Relaxed structures: TiWRh2

Films of TiWRh2 with (110) faces were cut to different thicknesses. Each has the bulk's composition, and bare surfaces. The in-plane lattice was held at the bulk's, and all atoms relaxed.

TiWRh2 (P4/mmm), relaxed in PBE (CP2K):
{"group": "P4/mmm", "cell": {"a": 2.818, "c": 7.539}, "sites": [["Rh", "2g", 0, 0, 0.2493], ["Ti", "1c", 0.5, 0.5, 0], ["W", "1d", 0.5, 0.5, 0.5]]}

The (110) surface of TiWRh2 (P4/mmm), 3.9 Å film, relaxed in PBEsol (Quantum ESPRESSO):
8
Lattice="7.4569 0 0 0 3.9352 0 0 0 14.9657" pbc="T T F"
Ti 0 0 6.296
Rh 1.55 1.968 6.615
Rh 5.907 1.968 6.615
W 3.728 0 6.722
W 3.728 1.968 8.244
Rh 1.55 0 8.35
Rh 5.907 0 8.35
Ti 0 1.968 8.67

The (110) surface of TiWRh2 (P4/mmm), 3.9 Å film, relaxed in PBE (CP2K):
8
Lattice="7.5394 0 0 0 3.9856 0 0 0 14.9657" pbc="T T F"
Ti 0 0 6.293
Rh 1.571 1.993 6.596
Rh 5.969 1.993 6.596
W 3.77 0 6.729
W 3.77 1.993 8.237
Rh 1.571 0 8.37
Rh 5.969 0 8.37
Ti 0 1.993 8.672

The (110) surface of TiWRh2 (P4/mmm), 5.9 Å film, relaxed in PBEsol (Quantum ESPRESSO):
12
Lattice="7.4569 0 0 0 3.9352 0 0 0 16.9314" pbc="T T F"
Ti 0 0 6.218
Rh 1.735 1.968 6.576
Rh 5.722 1.968 6.576
W 3.728 0 6.802
Rh 1.567 0 8.466
Rh 5.89 0 8.466
Ti 0 1.968 8.466
W 3.728 1.968 8.466
W 3.728 0 10.129
Rh 1.735 1.968 10.356
Rh 5.722 1.968 10.356
Ti 0 0 10.713

The (110) surface of TiWRh2 (P4/mmm), 5.9 Å film, relaxed in PBE (CP2K):
12
Lattice="7.5394 0 0 0 3.9856 0 0 0 16.9314" pbc="T T F"
Ti 0 0 6.194
Rh 1.765 1.993 6.547
Rh 5.774 1.993 6.547
W 3.77 0 6.81
Rh 1.564 0 8.466
Rh 5.975 0 8.466
Ti 0 1.993 8.466
W 3.77 1.993 8.466
W 3.77 0 10.121
Rh 1.765 1.993 10.385
Rh 5.774 1.993 10.385
Ti 0 0 10.738

The (110) surface of TiWRh2 (P4/mmm), 7.9 Å film, relaxed in PBEsol (Quantum ESPRESSO):
16
Lattice="7.4569 0 0 0 3.9352 0 0 0 18.897" pbc="T T F"
Ti 0 0 6.168
Rh 1.757 1.968 6.575
Rh 5.7 1.968 6.575
W 3.728 0 6.774
Ti 0 1.968 8.331
Rh 1.655 0 8.456
Rh 5.802 0 8.456
W 3.728 1.968 8.464
W 3.728 0 10.433
Rh 1.655 1.968 10.441
Rh 5.802 1.968 10.441
Ti 0 0 10.566
W 3.728 1.968 12.123
Rh 1.757 0 12.323
Rh 5.7 0 12.323
Ti 0 1.968 12.729

The (110) surface of TiWRh2 (P4/mmm), 7.9 Å film, relaxed in PBE (CP2K):
16
Lattice="7.5394 0 0 0 3.9856 0 0 0 18.897" pbc="T T F"
Ti 0 0 6.137
Rh 1.794 1.993 6.533
Rh 5.745 1.993 6.533
W 3.77 0 6.777
Ti 0 1.993 8.307
Rh 1.665 0 8.443
Rh 5.874 0 8.443
W 3.77 1.993 8.462
W 3.77 0 10.435
Rh 1.665 1.993 10.454
Rh 5.874 1.993 10.454
Ti 0 0 10.59
W 3.77 1.993 12.12
Rh 1.794 0 12.364
Rh 5.745 0 12.364
Ti 0 1.993 12.76

The (110) surface of TiWRh2 (P4/mmm), 9.8 Å film, relaxed in PBEsol (Quantum ESPRESSO):
20
Lattice="7.4569 0 0 0 3.9352 0 0 0 20.8627" pbc="T T F"
Ti 0 0 6.249
Rh 1.731 1.968 6.581
Rh 5.726 1.968 6.581
W 3.728 0 6.695
Ti 0 1.968 8.383
W 3.728 1.968 8.411
Rh 1.768 0 8.486
Rh 5.688 0 8.486
Ti 0 0 10.431
W 3.728 0 10.431
Rh 1.838 1.968 10.431
Rh 5.619 1.968 10.431
Rh 1.768 0 12.376
Rh 5.688 0 12.376
Ti 0 1.968 12.48
W 3.728 1.968 12.452
W 3.728 0 14.167
Rh 1.731 1.968 14.282
Rh 5.726 1.968 14.282
Ti 0 0 14.614

The (110) surface of TiWRh2 (P4/mmm), 9.8 Å film, relaxed in PBE (CP2K):
20
Lattice="7.5394 0 0 0 3.9856 0 0 0 20.8627" pbc="T T F"
Ti 0 0 6.201
Rh 1.756 1.993 6.526
Rh 5.783 1.993 6.526
W 3.77 0 6.663
Ti 0 1.993 8.351
W 3.77 1.993 8.383
Rh 1.796 0 8.464
Rh 5.743 0 8.464
Ti 0 0 10.431
W 3.77 0 10.431
Rh 1.868 1.993 10.431
Rh 5.672 1.993 10.431
Rh 1.796 0 12.399
Rh 5.743 0 12.399
Ti 0 1.993 12.512
W 3.77 1.993 12.48
W 3.77 0 14.2
Rh 1.756 1.993 14.337
Rh 5.783 1.993 14.337
Ti 0 0 14.662
